Li2CdSrH6 (P4/mmm)

Li2CdSrH6 was modelled from Li2BaSrF6 (P4/mmm; itself made from LiBaH3 by substitution) by replacing F by H, then replacing Ba by Cd.

VASP relaxed the cell in PBEsol, with PBE PAW potentials (H, Li_sv, Sr_sv, Cd), a 520 eV cutoff, Gaussian smearing of 0.1 eV. A copy was also relaxed with the machine-learned potential PET-OMat-S and PBE (GPAW).

Computing times, on virtual CPUs of a shared server
Method | k-points | One run
PBEsol (VASP) | 8×8×4 | not given
PBE (GPAW) | 8×8×4 | 66 s on 2 CPUs
rSCAN (GPAW) | 8×8×4 | 1.8 min on 2 CPUs
PET-OMat-S | n/a | under 1 s on 1 CPU
One run is the wall time to compute the 10-atom cell from scratch, at fixed geometry with those k-points, plus any analysis of its bands, orbitals and charges, which differs between methods.

A machine-learned potential finds that this structure, once disturbed, distorts and gains at least 126 meV per atom. The density of states is a broadened average over interpolated bands, and can be 20% or more from the value at the Fermi level itself.

The crystal is tetragonal (P4/mmm). Its primitive cell in extended XYZ format, in Å:
10
Lattice="3.6271 0 0 0 3.6271 0 0 0 7.222" pbc="T T T"
Li 1.814 1.814 1.665
Li 1.814 1.814 5.557
H 0 1.814 1.757
H 1.814 0 1.757
H 1.814 1.814 0
H 0 1.814 5.465
H 1.814 0 5.465
H 1.814 1.814 3.611
Sr 0 0 3.611
Cd 0 0 0

Property | PBEsol | PET-OMat-S | PBE
Formation energy (eV/atom) | −0.124 | −0.109 | −0.063
Volume per atom (Å³) | 9.50 | 9.86 | 10.00
Density of states at E_F (states/eV per atom) | 0.10 | n/a | 0.09
Highest phonon at Γ (cm⁻¹) | 1579 | 1513 | n/a

It has no band gap in PBEsol, and the states at the Fermi level are mainly H s and Cd s.

At 0 K, PBEsol finds it unstable against strain.